Relaxed structures: Hf2MnRh

In Hf2MnRh, every Mn atom was replaced by Ti, Cr, Fe or Cu. Each began in the structure of Hf2MnRh, and the atoms and the lattice relaxed within its symmetry.

Hf2FeRh (P4/mmm), spin-polarized, relaxed in PBEsol:
{"group": "P4/mmm", "cell": {"a": 3.176, "c": 6.324}, "sites": [["Fe", "1c", 0.5, 0.5, 0], ["Hf", "2g", 0, 0, 0.2396], ["Rh", "1d", 0.5, 0.5, 0.5]]}

Hf2CuRh (P4/mmm), relaxed in HSE06:
{"group": "P4/mmm", "cell": {"a": 3.219, "c": 6.612}, "sites": [["Cu", "1c", 0.5, 0.5, 0], ["Hf", "2g", 0, 0, 0.2485], ["Rh", "1d", 0.5, 0.5, 0.5]]}

Hf2TiRh (P4/mmm), held on the lattice of Hf2MnRh, relaxed in r2SCAN:
{"group": "P4/mmm", "cell": {"a": 3.191, "c": 6.391}, "sites": [["Hf", "2g", 0, 0, 0.26], ["Rh", "1d", 0.5, 0.5, 0.5], ["Ti", "1c", 0.5, 0.5, 0]]}

Hf2TiRh (P4/mmm), held on the lattice of Hf2MnRh, relaxed in PBEsol:
{"group": "P4/mmm", "cell": {"a": 3.166, "c": 6.348}, "sites": [["Hf", "2g", 0, 0, 0.2591], ["Rh", "1d", 0.5, 0.5, 0.5], ["Ti", "1c", 0.5, 0.5, 0]]}
